Sn5SiGe6 (P3m1)

The starting structure is that of Ge (P6_3/mmc), with 5/12 of the Ge replaced by Sn and 1/12 of the Ge replaced by Si in one ordered arrangement.

PBEsol: plane-wave DFT (GPAW), gave the structure
MACE-MPA-0: machine-learned potential, relaxed for itself

Computing times, on virtual CPUs of a shared server
Method | k-points | One run
PBEsol (GPAW) | 7×7×1 | 2.1 min on 2 CPUs
LAK (VASP) | 7×7×1 | not given
HSEsol (VASP) | 4×4×1 | not given
MACE-MPA-0 | n/a | under 1 s on 1 CPU
One run is the wall time to compute the 12-atom cell from scratch, at fixed geometry with those k-points, plus any analysis of its bands, orbitals and charges, which differs between methods.

The crystal is trigonal (P3m1). Its primitive cell in POSCAR format:
Sn5SiGe6
1.0
4.2242 0 0
-2.1121 3.6583 0
0 0 21.1691
Si Ge Sn
1 6 5
Direct
0 0 0.8242
0.6667 0.3333 0.1957
0.6667 0.3333 0.3128
0 0 0.3481
0 0 0.4656
0.6667 0.3333 0.8563
0.6667 0.3333 0.9738
0 0 0.0182
0 0 0.1514
0.6667 0.3333 0.51
0.6667 0.3333 0.6421
0 0 0.7019

Property | PBEsol | MACE-MPA-0
Formation energy (eV/atom) | 0.098 | 0.069
Bulk modulus (GPa) | n/a | 52

At 0 K, MACE-MPA-0 finds no imaginary vibration in a supercell of 48 atoms. In PBEsol it is unstable against its elements.